Relaxed structures: Ba3Pt7Cu2

One point defect at a time was put into Ba3Pt7Cu2: Cu vacancy; Ba vacancy (20-fold site). The perfect cell has 36 atoms. Its lattice was held, and the atoms relaxed.

Ba3Pt7Cu2 (R-3m), relaxed in r2SCAN:
{"group": "R-3m", "cell": {"a": 5.579, "c": 26.292}, "sites": [["Ba", "3b", 0, 0, 0.5], ["Ba", "6c", 0, 0, 0.3595], ["Cu", "6c", 0, 0, 0.1673], ["Pt", "3a", 0, 0, 0], ["Pt", "18h", 0, 0.5, 0.5778]]}

Ba3Pt7Cu2 (R-3m), relaxed in PBEsol:
{"group": "R-3m", "cell": {"a": 5.52, "c": 26.041}, "sites": [["Ba", "3b", 0, 0, 0.5], ["Ba", "6c", 0, 0, 0.3592], ["Cu", "6c", 0, 0, 0.1671], ["Pt", "3a", 0, 0, 0], ["Pt", "18h", 0.0003, 0.5002, 0.4217]]}

A neutral Cu vacancy in Ba3Pt7Cu2 (R-3m), 36-atom cell, relaxed in r2SCAN:
35
Lattice="2.7894 1.6104 8.7639 -8.3681 4.8313 0 0 -9.6627 0" pbc="T T T"
Ba -0.001 -9.496 0.002
Ba -2.646 -4.915 0.002
Cu -5.524 -3.259 0.015
Cu -0.005 -3.154 0.015
Cu -2.839 1.582 0.016
Pt -5.57 -4.836 2.04
Pt -4.177 -2.419 2.039
Pt -1.394 -2.405 2.04
Pt -2.802 -0.005 2.039
Pt -6.973 2.423 2.039
Pt -4.195 2.407 2.039
Pt -1.397 -7.248 2.086
Pt 0.003 -4.83 2.083
Pt -6.971 -2.413 2.083
Ba -2.792 -4.83 3.693
Ba -5.575 0.002 3.692
Ba 0 -0.003 3.693
Pt -0.011 -6.448 4.394
Pt -2.775 -1.62 4.379
Pt -5.58 3.238 4.379
Ba -5.584 -3.211 5.061
Ba 0.006 -3.231 5.061
Ba -2.79 1.61 5.058
Pt -1.398 -5.642 6.722
Pt 1.416 -5.624 6.707
Pt -2.785 -3.219 6.716
Pt -4.202 -0.793 6.703
Pt -1.393 -0.812 6.718
Pt 1.398 -0.802 6.716
Pt -5.577 1.589 6.703
Pt -0.006 1.61 6.722
Pt -4.189 4.031 6.718
Cu -2.792 -4.826 8.742
Cu 0.003 -0.005 8.742
Ba -2.931 1.529 8.762

A neutral Cu vacancy in Ba3Pt7Cu2 (R-3m), 36-atom cell, relaxed in PBEsol:
35
Lattice="2.7599 1.5934 8.6803 -8.2796 4.7802 0 0 -9.5605 0" pbc="T T T"
Ba -0.001 -9.407 0.002
Ba -2.628 -4.857 0.002
Cu -5.467 -3.224 0.011
Cu -0.005 -3.122 0.011
Cu -2.808 1.566 0.013
Pt -5.512 -4.783 2.036
Pt -4.136 -2.394 2.035
Pt -1.379 -2.382 2.036
Pt -2.772 -0.003 2.035
Pt -6.901 2.395 2.035
Pt -4.148 2.381 2.035
Pt -1.38 -7.17 2.065
Pt 0.003 -4.781 2.062
Pt -6.899 -2.387 2.062
Ba -2.76 -4.78 3.663
Ba -5.519 0 3.665
Ba 0 0 3.663
Pt -0.009 -6.379 4.348
Pt -2.749 -1.6 4.34
Pt -5.52 3.2 4.34
Ba -5.525 -3.176 5.006
Ba 0.006 -3.197 5.006
Ba -2.761 1.593 5.005
Pt -1.383 -5.58 6.643
Pt 1.401 -5.565 6.639
Pt -2.756 -3.187 6.638
Pt -4.158 -0.785 6.637
Pt -1.377 -0.802 6.64
Pt 1.382 -0.793 6.638
Pt -5.519 1.572 6.637
Pt -0.004 1.592 6.643
Pt -4.143 3.988 6.64
Cu -2.761 -4.776 8.664
Cu 0.003 -0.003 8.664
Ba -2.89 1.518 8.679

A neutral Ba vacancy (20-fold site) in Ba3Pt7Cu2 (R-3m), 36-atom cell, relaxed in r2SCAN:
{"group": "C2/m", "cell": {"a": 9.663, "b": 16.736, "c": 9.337, "beta": 110.18}, "sites": [["Ba", "4g", 0, 0.3332, 0], ["Ba", "4i", 0.1277, 0, 0.3899], ["Ba", "8j", 0.1428, 0.3347, 0.4245], ["Cu", "4i", 0.1896, 0.5, 0.0042], ["Cu", "8j", 0.1566, 0.1543, 0.0019], ["Pt", "2d", 0, 0.5, 0.5], ["Pt", "4h", 0, 0.1673, 0.5], ["Pt", "4i", 0.0786, 0.5, 0.2309], ["Pt", "8j", 0.0777, 0.1696, 0.2354], ["Pt", "8j", 0.1671, 0.4161, 0.7646], ["Pt", "8j", 0.1744, 0.2508, 0.772], ["Pt", "8j", 0.1745, 0.085, 0.7616]]}

A neutral Ba vacancy (20-fold site) in Ba3Pt7Cu2 (R-3m), 36-atom cell, relaxed in PBEsol:
{"group": "C2/m", "cell": {"a": 9.56, "b": 16.559, "c": 9.247, "beta": 110.16}, "sites": [["Ba", "4g", 0, 0.3332, 0], ["Ba", "4i", 0.1301, 0, 0.3956], ["Ba", "8j", 0.1423, 0.3343, 0.4242], ["Cu", "4i", 0.188, 0.5, 0.0033], ["Cu", "8j", 0.1569, 0.1551, 0.0012], ["Pt", "2d", 0, 0.5, 0.5], ["Pt", "4h", 0, 0.1677, 0.5], ["Pt", "4i", 0.0784, 0.5, 0.2317], ["Pt", "8j", 0.0789, 0.169, 0.2372], ["Pt", "8j", 0.1676, 0.416, 0.7629], ["Pt", "8j", 0.1734, 0.0844, 0.7599], ["Pt", "8j", 0.1739, 0.2506, 0.771]]}
